Trigonal BaNb2Bi2O11 from first principles

This crystal was derived from BaNb2V2O11 (R-3m) by replacing V by Bi.

Structure relaxed by PBE in the program VASP. Also run on that structure: the hybrid HSE06 (VASP). Relaxed separately: the machine-learned potential PET-OMat-S+D3(BJ).

Computing times, on virtual CPUs of a shared server
Method | k-points | One run
PBE (VASP) | 6×6×6 | 4.2 min on 4 CPUs
rSCAN (VASP) | 6×6×6 | 2.4 min on 16 CPUs
HSE06 (VASP) | 3×3×3 | 7.4 min on 16 CPUs
PET-OMat-S+D3(BJ) | n/a | under 1 s on 1 CPU
One run is the wall time to compute the 16-atom cell from scratch, at fixed geometry with those k-points, plus any analysis of its bands, orbitals and charges, which differs between methods.

A machine-learned potential finds that this structure, once disturbed, distorts and gains at least 32 meV per atom. Spin-orbit coupling is left out of the properties listed below, though the crystal holds Bi.

The crystal is trigonal (R-3m). Its primitive cell in fractional coordinates:
a, b, c = 5.897, 5.897, 10.167 Å; α, β, γ = 90°, 106.86°, 60°
O 0 0 0.5
O 0.5 0 0.5
O 0.5 0.5 0.5
O 0.0249 0.2047 0.2546
O 0.4594 0.7703 0.2546
O 0.0249 0.7703 0.2546
O 0.9751 0.7953 0.7454
O 0.5406 0.2297 0.7454
O 0.9751 0.2297 0.7454
O 0.657 0.6715 0.9855
O 0.343 0.3285 0.0145
Bi 0.7947 0.6027 0.192
Bi 0.2053 0.3973 0.808
Nb 0.2683 0.8658 0.4025
Nb 0.7317 0.1342 0.5975
Ba 0 0 0

Ba has 6 O at 2.85 Å; Nb has 6 O at 1.94 to 2.05 Å; Bi has 4 O at 1.98 to 2.02 Å.

Band gap (eV): PBE gives 0.73, HSE06 gives 2.16
Formation energy (eV/atom): PBE gives −1.762
Volume per atom (Å³): PBE gives 18.03, PET-OMat-S+D3(BJ) gives 17.92
Harmonic-mean electron mass (m_e): PBE gives 0.347

In PBE the gap is nearly direct; the valence edge is mainly O p; the conduction edge is mainly O p and Nb d.

At 0 K, PET-OMat-S+D3(BJ) finds it unstable, with imaginary vibration at the zone centre (down to 122i cm⁻¹).